Relaxed structures: Cd2SeTe

In Cd2SeTe, one Se atom in 9 was replaced by Cl, As or Sb. All runs used one cell of 36 atoms, in which the atoms and the lattice relaxed.

Cl substituting for Se in Cd2SeTe (P3m1), 1 in 9, relaxed in r2SCAN (VASP):
{"group": "R3m", "cell": {"a": 13.567, "c": 21.996}, "sites": [["Cd", "3a", 0, 0, 0.1669], ["Cd", "3a", 0, 0, 0.5063], ["Cd", "3a", 0, 0, 0.8395], ["Cd", "9b", 0.0928, 0.5464, 0.9957], ["Cd", "9b", 0.1101, 0.2202, 0.9961], ["Cd", "9b", 0.1109, 0.2218, 0.6601], ["Cd", "18c", 0.0029, 0.3357, 0.505], ["Cl", "3a", 0, 0, 0.2908], ["Se", "3a", 0, 0, 0.6265], ["Se", "3a", 0, 0, 0.9606], ["Se", "18c", 0.0001, 0.3309, 0.9594], ["Te", "9b", 0.1089, 0.5545, 0.7933], ["Te", "9b", 0.1103, 0.2207, 0.7903], ["Te", "9b", 0.1104, 0.2208, 0.4572]]}

Cl substituting for Se in Cd2SeTe (P3m1), 1 in 9, relaxed in LDA (CP2K):
{"group": "R3m", "cell": {"a": 13.329, "c": 21.65}, "sites": [["Cd", "3a", 0, 0, 0.1673], ["Cd", "3a", 0, 0, 0.5065], ["Cd", "3a", 0, 0, 0.8397], ["Cd", "9b", 0.097, 0.5485, 0.9947], ["Cd", "9b", 0.1101, 0.2201, 0.9963], ["Cd", "9b", 0.111, 0.2219, 0.6602], ["Cd", "18c", 0.0032, 0.3357, 0.5053], ["Cl", "3a", 0, 0, 0.2916], ["Se", "3a", 0, 0, 0.6267], ["Se", "3a", 0, 0, 0.9606], ["Se", "18c", 0.0001, 0.3307, 0.9595], ["Te", "9b", 0.1084, 0.5542, 0.7932], ["Te", "9b", 0.1103, 0.2206, 0.4567], ["Te", "9b", 0.1103, 0.2206, 0.7901]]}

As substituting for Se in Cd2SeTe (P3m1), 1 in 9, relaxed in r2SCAN (VASP):
{"group": "R3m", "cell": {"a": 13.42, "c": 22.111}, "sites": [["As", "3a", 0, 0, 0.2923], ["Cd", "3a", 0, 0, 0.176], ["Cd", "3a", 0, 0, 0.5059], ["Cd", "3a", 0, 0, 0.8389], ["Cd", "9b", 0.1068, 0.2136, 0.3272], ["Cd", "9b", 0.1098, 0.5549, 0.6602], ["Cd", "9b", 0.1107, 0.5553, 0.3284], ["Cd", "18c", 0.0005, 0.3353, 0.8399], ["Se", "3a", 0, 0, 0.6263], ["Se", "3a", 0, 0, 0.959], ["Se", "18c", 0.0013, 0.334, 0.293], ["Te", "9b", 0.1101, 0.555, 0.1241], ["Te", "9b", 0.1103, 0.5551, 0.4575], ["Te", "9b", 0.1105, 0.2211, 0.1224]]}

As substituting for Se in Cd2SeTe (P3m1), 1 in 9, relaxed in PBEsol (Quantum ESPRESSO):
{"group": "R3m", "cell": {"a": 13.306, "c": 21.93}, "sites": [["As", "3a", 0, 0, 0.2923], ["Cd", "3a", 0, 0, 0.1758], ["Cd", "3a", 0, 0, 0.5059], ["Cd", "3a", 0, 0, 0.839], ["Cd", "9b", 0.1071, 0.2142, 0.3273], ["Cd", "9b", 0.1098, 0.5549, 0.6601], ["Cd", "9b", 0.1107, 0.5553, 0.3283], ["Cd", "18c", 0.0005, 0.3353, 0.84], ["Se", "3a", 0, 0, 0.6263], ["Se", "3a", 0, 0, 0.959], ["Se", "18c", 0.0013, 0.3339, 0.2931], ["Te", "9b", 0.11, 0.555, 0.124], ["Te", "9b", 0.1102, 0.5551, 0.4574], ["Te", "9b", 0.1105, 0.221, 0.1222]]}

As substituting for Se in Cd2SeTe (P3m1), 1 in 9, relaxed in LDA (CP2K):
{"group": "R3m", "cell": {"a": 13.186, "c": 21.793}, "sites": [["As", "3a", 0, 0, 0.292], ["Cd", "3a", 0, 0, 0.1759], ["Cd", "3a", 0, 0, 0.5061], ["Cd", "3a", 0, 0, 0.8391], ["Cd", "9b", 0.1069, 0.2138, 0.3274], ["Cd", "9b", 0.1097, 0.5548, 0.6602], ["Cd", "9b", 0.1106, 0.5553, 0.3286], ["Cd", "18c", 0.0004, 0.3353, 0.8401], ["Se", "3a", 0, 0, 0.6263], ["Se", "3a", 0, 0, 0.9589], ["Se", "18c", 0.0015, 0.3338, 0.293], ["Te", "9b", 0.1101, 0.555, 0.1238], ["Te", "9b", 0.1102, 0.5551, 0.4573], ["Te", "9b", 0.1105, 0.221, 0.122]]}

Sb substituting for Se in Cd2SeTe (P3m1), 1 in 9, relaxed in r2SCAN (VASP):
{"group": "R3m", "cell": {"a": 13.484, "c": 22.162}, "sites": [["Cd", "3a", 0, 0, 0.1681], ["Cd", "3a", 0, 0, 0.5056], ["Cd", "3a", 0, 0, 0.8391], ["Cd", "9b", 0.1082, 0.5541, 0.9964], ["Cd", "9b", 0.1098, 0.5549, 0.6597], ["Cd", "9b", 0.111, 0.2219, 0.6621], ["Cd", "18c", 0.0007, 0.3321, 0.1732], ["Sb", "3a", 0, 0, 0.2916], ["Se", "3a", 0, 0, 0.6263], ["Se", "3a", 0, 0, 0.9591], ["Se", "18c", 0.001, 0.3359, 0.2929], ["Te", "9b", 0.1091, 0.5545, 0.1257], ["Te", "9b", 0.1092, 0.5546, 0.788], ["Te", "9b", 0.1106, 0.5553, 0.4578]]}

Sb substituting for Se in Cd2SeTe (P3m1), 1 in 9, relaxed in PBEsol (Quantum ESPRESSO):
{"group": "R3m", "cell": {"a": 13.369, "c": 21.981}, "sites": [["Cd", "3a", 0, 0, 0.1679], ["Cd", "3a", 0, 0, 0.5056], ["Cd", "3a", 0, 0, 0.8393], ["Cd", "9b", 0.108, 0.554, 0.9963], ["Cd", "9b", 0.1097, 0.5548, 0.6597], ["Cd", "9b", 0.111, 0.2219, 0.6619], ["Cd", "18c", 0.0005, 0.3322, 0.1734], ["Sb", "3a", 0, 0, 0.2915], ["Se", "3a", 0, 0, 0.6261], ["Se", "3a", 0, 0, 0.9593], ["Se", "18c", 0.001, 0.3357, 0.293], ["Te", "9b", 0.1091, 0.5545, 0.1255], ["Te", "9b", 0.1091, 0.5545, 0.788], ["Te", "9b", 0.1107, 0.5554, 0.4576]]}

Sb substituting for Se in Cd2SeTe (P3m1), 1 in 9, relaxed in LDA (CP2K):
{"group": "R3m", "cell": {"a": 13.25, "c": 21.829}, "sites": [["Cd", "3a", 0, 0, 0.1681], ["Cd", "3a", 0, 0, 0.5057], ["Cd", "3a", 0, 0, 0.8393], ["Cd", "9b", 0.1083, 0.5541, 0.9963], ["Cd", "9b", 0.1096, 0.5548, 0.6599], ["Cd", "9b", 0.111, 0.222, 0.6621], ["Cd", "18c", 0.0007, 0.3322, 0.1734], ["Sb", "3a", 0, 0, 0.2913], ["Se", "3a", 0, 0, 0.6261], ["Se", "3a", 0, 0, 0.9592], ["Se", "18c", 0.0011, 0.3356, 0.293], ["Te", "9b", 0.1091, 0.5545, 0.1254], ["Te", "9b", 0.1091, 0.5546, 0.7879], ["Te", "9b", 0.1107, 0.5553, 0.4576]]}
